Computed properties of CaInVF6 (P312)

The starting structure is a calculated one from the Alexandria database (agm005097521).

Structure relaxed by HSE06 in the program VASP. Also run on that structure: LDA+U (GPAW; U = 3.25 eV on V 3d). Relaxed separately: r2SCAN (VASP) and the machine-learned potential PET-OMat-S.

Computing times, on virtual CPUs of a shared Intel Xeon server
Method | k-points | One run
HSE06 (VASP) | 2×2×2 | not given
r2SCAN (VASP) | 6×6×6 | not given
LDA+U (GPAW) | 6×6×6 | 2 min on 4 CPUs
TASK (VASP) | 6×6×6 | not given
PET-OMat-S | n/a | under 1 s on 1 CPU
PBEsol+DMFT (w2dynamics) | 8×8×6 | not given
One run is the wall time to compute the 9-atom cell from scratch, at fixed geometry with those k-points, plus any analysis of its bands, orbitals and charges, which differs between methods. Semilocal runs correct the energies, forces and stresses of HSE06 (VASP) for a coarse k-mesh, and a single run's time leaves them out. DMFT's k-points and times are for primitive cells, which can have fewer atoms, and one run covers its bands and all the iterations of its loop.

The HSE06 k-mesh is coarse, which can put its gap about 0.1 eV off. The spins were started parallel, and another order may lie lower.

Property | HSE06 | r2SCAN | LDA+U | PET-OMat-S
Band gap (eV) | 3.40 | 1.00 | 2.64 | n/a
Formation energy (eV/atom) | −3.220 | −3.217 | n/a | n/a
Spin moment per atom (μB) | 0.22 | 0.22 | 0.22 | n/a
Volume per atom (Å³) | 18.34 | 17.60 | n/a | 18.59
Bulk modulus (GPa) | n/a | n/a | n/a | 27

In HSE06 the conduction edge is mainly V d. Local-orbital BLYP in the program SIESTA disagrees on the band gap, giving 0.00 eV. PBEsol in the program VASP disagrees on the band gap, giving 0.00 eV. Dynamical mean-field theory (PBEsol+DMFT in w2dynamics; U = 5.8 eV and J = 0.64 eV on V d; a static U of 12 eV on F p) describes the paramagnet at 600 K. Such results depend on U and J, and a gap is typically 0.6 eV off. The paramagnet is an insulator, whose states are 7% V d just below the gap and 95% just above. It has a gap of about 2.4 eV and unscreened d moments of up to 2.0 μB.

At 0 K, PET-OMat-S finds no imaginary vibration in a supercell of 72 atoms.

The crystal is trigonal (P312). Its primitive cell in extended XYZ format, in Å:
9
Lattice="0 4.9718 2.8705 0 -4.9718 2.8705 5.7832 0 0" pbc="T T T"
F 4.702 1.564 1.247
F 4.702 3.11 3.602
F 4.702 0.297 3.763
F 1.081 1.564 4.494
F 1.081 3.11 2.139
F 1.081 0.297 1.978
Ca 0 0 0
V 0 1.657 2.87
In 2.892 -1.657 2.87